Relaxed structures: NiPdRh4S8

Biaxial strain was applied to NiPdRh4S8 in the (001) plane. Positive strain is tensile. The atoms and the rest of the lattice relaxed, so that the only stress is the imposed one.

NiPdRh4S8 (F-43m), -2.4% biaxial strain in the (001) plane, relaxed in PBE (Quantum ESPRESSO):
{"group": "I-4m2", "cell": {"a": 6.795, "c": 10.129}, "sites": [["Ni", "2a", 0, 0, 0], ["Pd", "2c", 0, 0.5, 0.25], ["Rh", "8i", 0, 0.253, 0.6266], ["S", "8i", 0, 0.2346, 0.3939], ["S", "8i", 0, 0.2536, 0.8639]]}

NiPdRh4S8 (F-43m), -1.2% biaxial strain in the (001) plane, relaxed in PBE (Quantum ESPRESSO):
{"group": "I-4m2", "cell": {"a": 6.879, "c": 9.986}, "sites": [["Ni", "2a", 0, 0, 0], ["Pd", "2c", 0, 0.5, 0.25], ["Rh", "8i", 0, 0.253, 0.6266], ["S", "8i", 0, 0.2304, 0.3904], ["S", "8i", 0, 0.2573, 0.8669]]}

NiPdRh4S8 (F-43m), +1.2% biaxial strain in the (001) plane, relaxed in PBE (Quantum ESPRESSO):
{"group": "I-4m2", "cell": {"a": 7.046, "c": 9.696}, "sites": [["Ni", "2a", 0, 0, 0], ["Pd", "2d", 0, 0.5, 0.75], ["Rh", "8i", 0, 0.2527, 0.3739], ["S", "8i", 0, 0.2217, 0.6173], ["S", "8i", 0, 0.2643, 0.1277]]}

NiPdRh4S8 (F-43m), +2.4% biaxial strain in the (001) plane, relaxed in PBE (Quantum ESPRESSO):
{"group": "I-4m2", "cell": {"a": 7.129, "c": 9.536}, "sites": [["Ni", "2a", 0, 0, 0], ["Pd", "2d", 0, 0.5, 0.75], ["Rh", "8i", 0, 0.2523, 0.3743], ["S", "8i", 0, 0.2174, 0.6217], ["S", "8i", 0, 0.2682, 0.1247]]}

NiPdRh4S8 (F-43m), +2.4% biaxial strain in the (001) plane, other dimensions held, relaxed in PBE (Quantum ESPRESSO):
{"group": "I-4m2", "cell": {"a": 7.129, "c": 9.846}, "sites": [["Ni", "2a", 0, 0, 0], ["Pd", "2d", 0, 0.5, 0.75], ["Rh", "8i", 0, 0.2518, 0.3743], ["S", "8i", 0, 0.221, 0.6158], ["S", "8i", 0, 0.2662, 0.1294]]}
